Relaxed structures: ZnGa2S4

Biaxial strain was applied to ZnGa2S4 in the (001) plane. Positive strain is tensile. The atoms and the rest of the lattice relaxed, so that the only stress is the imposed one.

ZnGa2S4 (I-4), relaxed in r2SCAN (VASP):
{"group": "I-4", "cell": {"a": 5.307, "c": 10.389}, "sites": [["Ga", "2a", 0, 0, 0], ["Ga", "2d", 0, 0.5, 0.75], ["S", "8g", 0.2405, 0.2508, 0.1303], ["Zn", "2b", 0, 0, 0.5]]}

ZnGa2S4 (I-4), relaxed in AM05 (VASP):
{"group": "I-4", "cell": {"a": 5.294, "c": 10.373}, "sites": [["Ga", "2a", 0, 0, 0], ["Ga", "2d", 0, 0.5, 0.75], ["S", "8g", 0.2399, 0.2524, 0.1306], ["Zn", "2b", 0, 0, 0.5]]}

ZnGa2S4 (I-4), relaxed in PBE (SIESTA):
{"group": "I-4", "cell": {"a": 5.378, "c": 10.595}, "sites": [["Ga", "2a", 0, 0, 0], ["Ga", "2d", 0, 0.5, 0.75], ["S", "8g", 0.2365, 0.2542, 0.1321], ["Zn", "2b", 0, 0, 0.5]]}

ZnGa2S4 (I-4), -2% biaxial strain in the (001) plane, relaxed in r2SCAN (VASP):
{"group": "I-4", "cell": {"a": 5.201, "c": 10.587}, "sites": [["Ga", "2a", 0, 0, 0], ["Ga", "2d", 0, 0.5, 0.75], ["S", "8g", 0.2377, 0.2545, 0.1307], ["Zn", "2b", 0, 0, 0.5]]}

ZnGa2S4 (I-4), -2% biaxial strain in the (001) plane, relaxed in PBEsol (GPAW):
{"group": "I-4", "cell": {"a": 5.165, "c": 10.588}, "sites": [["Ga", "2a", 0, 0, 0], ["Ga", "2d", 0, 0.5, 0.75], ["S", "8g", 0.2333, 0.2639, 0.1325], ["Zn", "2b", 0, 0, 0.5]]}

ZnGa2S4 (I-4), -2% biaxial strain in the (001) plane, relaxed in AM05 (VASP):
{"group": "I-4", "cell": {"a": 5.188, "c": 10.558}, "sites": [["Ga", "2a", 0, 0, 0], ["Ga", "2d", 0, 0.5, 0.75], ["S", "8g", 0.2367, 0.2564, 0.1311], ["Zn", "2b", 0, 0, 0.5]]}

ZnGa2S4 (I-4), -2% biaxial strain in the (001) plane, relaxed in PBE (SIESTA):
{"group": "I-4", "cell": {"a": 5.27, "c": 10.781}, "sites": [["Ga", "2a", 0, 0, 0], ["Ga", "2d", 0, 0.5, 0.75], ["S", "8g", 0.2334, 0.2581, 0.1324], ["Zn", "2b", 0, 0, 0.5]]}

ZnGa2S4 (I-4), -1% biaxial strain in the (001) plane, relaxed in r2SCAN (VASP):
{"group": "I-4", "cell": {"a": 5.254, "c": 10.488}, "sites": [["Ga", "2a", 0, 0, 0], ["Ga", "2d", 0, 0.5, 0.75], ["S", "8g", 0.2391, 0.2527, 0.1305], ["Zn", "2b", 0, 0, 0.5]]}

ZnGa2S4 (I-4), -1% biaxial strain in the (001) plane, relaxed in PBEsol (GPAW):
{"group": "I-4", "cell": {"a": 5.218, "c": 10.49}, "sites": [["Ga", "2a", 0, 0, 0], ["Ga", "2d", 0, 0.5, 0.75], ["S", "8g", 0.2348, 0.2619, 0.1323], ["Zn", "2b", 0, 0, 0.5]]}

ZnGa2S4 (I-4), -1% biaxial strain in the (001) plane, relaxed in AM05 (VASP):
{"group": "I-4", "cell": {"a": 5.241, "c": 10.467}, "sites": [["Ga", "2a", 0, 0, 0], ["Ga", "2d", 0, 0.5, 0.75], ["S", "8g", 0.2383, 0.2544, 0.1309], ["Zn", "2b", 0, 0, 0.5]]}

ZnGa2S4 (I-4), -1% biaxial strain in the (001) plane, relaxed in PBE (SIESTA):
{"group": "I-4", "cell": {"a": 5.324, "c": 10.691}, "sites": [["Ga", "2a", 0, 0, 0], ["Ga", "2d", 0, 0.5, 0.75], ["S", "8g", 0.235, 0.2561, 0.1322], ["Zn", "2b", 0, 0, 0.5]]}

ZnGa2S4 (I-4), +1% biaxial strain in the (001) plane, relaxed in r2SCAN (VASP):
{"group": "I-4", "cell": {"a": 5.36, "c": 10.289}, "sites": [["Ga", "2a", 0, 0, 0], ["Ga", "2d", 0, 0.5, 0.75], ["S", "8g", 0.2419, 0.249, 0.1301], ["Zn", "2b", 0, 0, 0.5]]}

ZnGa2S4 (I-4), +1% biaxial strain in the (001) plane, relaxed in PBEsol (GPAW):
{"group": "I-4", "cell": {"a": 5.323, "c": 10.288}, "sites": [["Ga", "2a", 0, 0, 0], ["Ga", "2d", 0, 0.5, 0.75], ["S", "8g", 0.2379, 0.258, 0.1319], ["Zn", "2b", 0, 0, 0.5]]}

ZnGa2S4 (I-4), +1% biaxial strain in the (001) plane, relaxed in AM05 (VASP):
{"group": "I-4", "cell": {"a": 5.347, "c": 10.278}, "sites": [["Ga", "2a", 0, 0, 0], ["Ga", "2d", 0, 0.5, 0.75], ["S", "8g", 0.2414, 0.2504, 0.1304], ["Zn", "2b", 0, 0, 0.5]]}

ZnGa2S4 (I-4), +1% biaxial strain in the (001) plane, relaxed in PBE (SIESTA):
{"group": "I-4", "cell": {"a": 5.431, "c": 10.5}, "sites": [["Ga", "2a", 0, 0, 0], ["Ga", "2d", 0, 0.5, 0.75], ["S", "8g", 0.2379, 0.2523, 0.1319], ["Zn", "2b", 0, 0, 0.5]]}

ZnGa2S4 (I-4), +2% biaxial strain in the (001) plane, relaxed in r2SCAN (VASP):
{"group": "I-4", "cell": {"a": 5.413, "c": 10.182}, "sites": [["Ga", "2a", 0, 0, 0], ["Ga", "2d", 0, 0.5, 0.75], ["S", "8g", 0.2433, 0.2472, 0.1299], ["Zn", "2b", 0, 0, 0.5]]}

ZnGa2S4 (I-4), +2% biaxial strain in the (001) plane, relaxed in PBEsol (GPAW):
{"group": "I-4", "cell": {"a": 5.376, "c": 10.183}, "sites": [["Ga", "2a", 0, 0, 0], ["Ga", "2d", 0, 0.5, 0.75], ["S", "8g", 0.2394, 0.2561, 0.1317], ["Zn", "2b", 0, 0, 0.5]]}

ZnGa2S4 (I-4), +2% biaxial strain in the (001) plane, relaxed in AM05 (VASP):
{"group": "I-4", "cell": {"a": 5.4, "c": 10.18}, "sites": [["Ga", "2a", 0, 0, 0], ["Ga", "2d", 0, 0.5, 0.75], ["S", "8g", 0.243, 0.2485, 0.1301], ["Zn", "2b", 0, 0, 0.5]]}

ZnGa2S4 (I-4), +2% biaxial strain in the (001) plane, relaxed in PBE (SIESTA):
{"group": "I-4", "cell": {"a": 5.485, "c": 10.404}, "sites": [["Ga", "2a", 0, 0, 0], ["Ga", "2d", 0, 0.5, 0.75], ["S", "8g", 0.2393, 0.2504, 0.1317], ["Zn", "2b", 0, 0, 0.5]]}

ZnGa2S4 (I-4), +2% biaxial strain in the (001) plane, other dimensions held, relaxed in r2SCAN (VASP):
{"group": "I-4", "cell": {"a": 5.413, "c": 10.389}, "sites": [["Ga", "2a", 0, 0, 0], ["Ga", "2d", 0, 0.5, 0.75], ["S", "8g", 0.2449, 0.2453, 0.1287], ["Zn", "2b", 0, 0, 0.5]]}

ZnGa2S4 (I-4), +2% biaxial strain in the (001) plane, other dimensions held, relaxed in PBEsol (GPAW):
{"group": "I-4", "cell": {"a": 5.376, "c": 10.391}, "sites": [["Ga", "2a", 0, 0, 0], ["Ga", "2d", 0, 0.5, 0.75], ["S", "8g", 0.2412, 0.254, 0.1303], ["Zn", "2b", 0, 0, 0.5]]}

ZnGa2S4 (I-4), +2% biaxial strain in the (001) plane, other dimensions held, relaxed in AM05 (VASP):
{"group": "I-4", "cell": {"a": 5.4, "c": 10.373}, "sites": [["Ga", "2a", 0, 0, 0], ["Ga", "2d", 0, 0.5, 0.75], ["S", "8g", 0.2446, 0.2467, 0.1289], ["Zn", "2b", 0, 0, 0.5]]}

ZnGa2S4 (I-4), +2% biaxial strain in the (001) plane, other dimensions held, relaxed in PBE (SIESTA):
{"group": "I-4", "cell": {"a": 5.485, "c": 10.594}, "sites": [["Ga", "2a", 0, 0, 0], ["Ga", "2d", 0, 0.5, 0.75], ["S", "8g", 0.2407, 0.2487, 0.1306], ["Zn", "2b", 0, 0, 0.5]]}
